Relaxed structures: LaNiO3

In LaNiO3, one Ni atom in 8 was replaced by Ca or Sc. All runs used one cell of 40 atoms, in which the atoms and the lattice relaxed.

Ca substituting for Ni in LaNiO3 (R-3c), 1 in 8, spin-polarized, relaxed in r2SCAN:
{"group": "R-3", "cell": {"a": 11.053, "c": 13.184}, "sites": [["Ca", "3a", 0, 0, 0], ["La", "6c", 0, 0, 0.2517], ["La", "18f", 0.0064, 0.5032, 0.2507], ["Ni", "3b", 0, 0, 0.5], ["Ni", "9d", 0, 0.5, 0.5], ["Ni", "9e", 0, 0.5, 0], ["O", "18f", 0.0014, 0.7818, 0.243], ["O", "18f", 0.0106, 0.7252, 0.7444], ["O", "18f", 0.0537, 0.8707, 0.911], ["O", "18f", 0.0596, 0.1626, 0.4178]]}

Ca substituting for Ni in LaNiO3 (R-3c), 1 in 8, spin-polarized, relaxed in PBEsol (doubtful):
{"group": "R-3", "cell": {"a": 10.961, "c": 13.058}, "sites": [["Ca", "3a", 0, 0, 0], ["La", "6c", 0, 0, 0.252], ["La", "18f", 0.0069, 0.505, 0.2503], ["Ni", "3b", 0, 0, 0.5], ["Ni", "9d", 0, 0.5, 0.5], ["Ni", "9e", 0, 0.5, 0], ["O", "18f", 0.0056, 0.7233, 0.7427], ["O", "18f", 0.0077, 0.7836, 0.2437], ["O", "18f", 0.0549, 0.8721, 0.9112], ["O", "18f", 0.0647, 0.1662, 0.4162]]}

Ca substituting for Ni in LaNiO3 (R-3c), 1 in 8, spin-polarized, relaxed in HSE06:
{"group": "R-3", "cell": {"a": 11.062, "c": 13.15}, "sites": [["Ca", "3a", 0, 0, 0], ["La", "6c", 0, 0, 0.2522], ["La", "18f", 0.0063, 0.5022, 0.2516], ["Ni", "3b", 0, 0, 0.5], ["Ni", "9d", 0, 0.5, 0.5], ["Ni", "9e", 0, 0.5, 0], ["O", "18f", 0.0025, 0.2184, 0.7577], ["O", "18f", 0.0144, 0.7259, 0.7452], ["O", "18f", 0.052, 0.8681, 0.911], ["O", "18f", 0.0553, 0.1589, 0.4189]]}

Sc substituting for Ni in LaNiO3 (R-3c), 1 in 8, spin-polarized, relaxed in r2SCAN:
{"group": "R-3", "cell": {"a": 10.993, "c": 13.172}, "sites": [["La", "6c", 0, 0, 0.255], ["La", "18f", 0.005, 0.5037, 0.2487], ["Ni", "3b", 0, 0, 0.5], ["Ni", "9d", 0, 0.5, 0.5], ["Ni", "9e", 0, 0.5, 0], ["O", "18f", 0.0032, 0.7808, 0.2484], ["O", "18f", 0.0035, 0.7223, 0.7477], ["O", "18f", 0.0583, 0.8838, 0.9134], ["O", "18f", 0.0605, 0.1685, 0.4166], ["Sc", "3a", 0, 0, 0]]}

Sc substituting for Ni in LaNiO3 (R-3c), 1 in 8, spin-polarized, relaxed in PBEsol (doubtful):
{"group": "R-3", "cell": {"a": 10.889, "c": 13.043}, "sites": [["La", "6c", 0, 0, 0.2546], ["La", "18f", 0.0067, 0.5046, 0.249], ["Ni", "3b", 0, 0, 0.5], ["Ni", "9d", 0, 0.5, 0.5], ["Ni", "9e", 0, 0.5, 0], ["O", "18f", 0.0035, 0.7241, 0.7455], ["O", "18f", 0.0042, 0.7793, 0.2467], ["O", "18f", 0.0584, 0.8834, 0.9131], ["O", "18f", 0.0641, 0.1668, 0.4168], ["Sc", "3a", 0, 0, 0]]}
